Relaxed structures: Al2Se2ClBr

One point defect at a time was put into strained Al2Se2ClBr: Al vacancy (next to 2 Cl and 4 Se); Se-on-Cl antisite; Li interstitial. The perfect cell has 24 atoms. Its lattice was held, and the atoms relaxed.

Al2Se2ClBr (Pmm2), under -1.2% of biaxial strain in the (001) plane (on the ordered crystal's own axes), relaxed in PBE+D3(BJ) (GPAW):
{"group": "Pmm2", "cell": {"a": 3.487, "b": 5.11, "c": 7.465}, "sites": [["Al", "1a", 0, 0, 0.1396], ["Al", "1d", 0.5, 0.5, 0.8685], ["Br", "1b", 0, 0.5, 0.6282], ["Cl", "1c", 0.5, 0, 0.3557], ["Se", "1b", 0, 0.5, 0.1081], ["Se", "1c", 0.5, 0, 0.9]]}

A neutral Al vacancy (next to 2 Cl and 4 Se) in Al2Se2ClBr (Pmm2), under -1.2% of biaxial strain in the (001) plane (on the ordered crystal's own axes), 24-atom cell, spin-polarized, relaxed in PBE+D3(BJ) (GPAW):
{"group": "Fmm2", "cell": {"a": 10.22, "b": 13.949, "c": 14.929}, "sites": [["Al", "4a", 0, 0, 0.5625], ["Al", "8c", 0, 0.2381, 0.5922], ["Al", "16e", 0.2415, 0.1212, 0.4369], ["Br", "8b", 0.25, 0.25, 0.3173], ["Br", "8d", 0.2096, 0, 0.3144], ["Cl", "8c", 0, 0.1156, 0.6874], ["Cl", "8c", 0, 0.1311, 0.1657], ["Se", "8b", 0.25, 0.25, 0.0533], ["Se", "8c", 0, 0.0834, 0.9219], ["Se", "8c", 0, 0.1489, 0.4512], ["Se", "8d", 0.2404, 0, 0.5567]]}

A neutral Se-on-Cl antisite in Al2Se2ClBr (Pmm2), under -1.2% of biaxial strain in the (001) plane (on the ordered crystal's own axes), 24-atom cell, relaxed in PBE+D3(BJ) (GPAW):
{"group": "Fmm2", "cell": {"a": 10.22, "b": 13.949, "c": 14.929}, "sites": [["Al", "8b", 0.25, 0.25, 0.0559], ["Al", "8c", 0, 0.1209, 0.2018], ["Al", "8c", 0, 0.1247, 0.6961], ["Al", "8d", 0.2494, 0, 0.0557], ["Br", "16e", 0.248, 0.1256, 0.4369], ["Cl", "4a", 0, 0, 0.8031], ["Cl", "8c", 0, 0.2444, 0.8041], ["Se", "4a", 0, 0, 0.0714], ["Se", "4a", 0, 0, 0.3155], ["Se", "4a", 0, 0, 0.5739], ["Se", "8c", 0, 0.2461, 0.0769], ["Se", "16e", 0.2485, 0.1251, 0.6769]]}

A neutral Li interstitial in Al2Se2ClBr (Pmm2), under -1.2% of biaxial strain in the (001) plane (on the ordered crystal's own axes), 24-atom cell, relaxed in PBE+D3(BJ) (GPAW):
{"group": "Fmm2", "cell": {"a": 10.22, "b": 13.949, "c": 14.929}, "sites": [["Al", "4a", 0, 0, 0.3169], ["Al", "4a", 0, 0, 0.8182], ["Al", "8c", 0, 0.2485, 0.8178], ["Al", "16e", 0.2485, 0.127, 0.1879], ["Br", "8b", 0.25, 0.25, 0.0648], ["Br", "8d", 0.2456, 0, 0.0628], ["Cl", "8c", 0, 0.1212, 0.4296], ["Cl", "8c", 0, 0.124, 0.9263], ["Li", "4a", 0, 0, 0.5549], ["Se", "8b", 0.25, 0.25, 0.3101], ["Se", "8c", 0, 0.1235, 0.6953], ["Se", "8c", 0, 0.125, 0.1985], ["Se", "8d", 0.2497, 0, 0.8059]]}
